Relaxed structures: LuAu

In LuAu, every Au atom was replaced by Mg or Hg. Each began in the structure of LuAu, and the atoms and the lattice relaxed within its symmetry.

LuAu (Pm-3m), relaxed in PBE (VASP):
{"group": "Pm-3m", "cell": {"a": 3.537}, "sites": [["Au", "1a", 0, 0, 0], ["Lu", "1b", 0.5, 0.5, 0.5]]}

LuMg (Pm-3m), relaxed in PBE (VASP):
{"group": "Pm-3m", "cell": {"a": 3.725}, "sites": [["Lu", "1b", 0.5, 0.5, 0.5], ["Mg", "1a", 0, 0, 0]]}

LuHg (Pm-3m), relaxed in PBE (VASP):
{"group": "Pm-3m", "cell": {"a": 3.657}, "sites": [["Hg", "1a", 0, 0, 0], ["Lu", "1b", 0.5, 0.5, 0.5]]}

LuHg (Pm-3m), relaxed in r2SCAN (VASP):
{"group": "Pm-3m", "cell": {"a": 3.624}, "sites": [["Hg", "1a", 0, 0, 0], ["Lu", "1b", 0.5, 0.5, 0.5]]}

LuHg (Pm-3m), held on the lattice of LuAu, relaxed in PBE (VASP):
{"group": "Pm-3m", "cell": {"a": 3.537}, "sites": [["Hg", "1a", 0, 0, 0], ["Lu", "1b", 0.5, 0.5, 0.5]]}

LuHg (Pm-3m), held on the lattice of LuAu, relaxed in r2SCAN (VASP):
{"group": "Pm-3m", "cell": {"a": 3.511}, "sites": [["Hg", "1a", 0, 0, 0], ["Lu", "1b", 0.5, 0.5, 0.5]]}
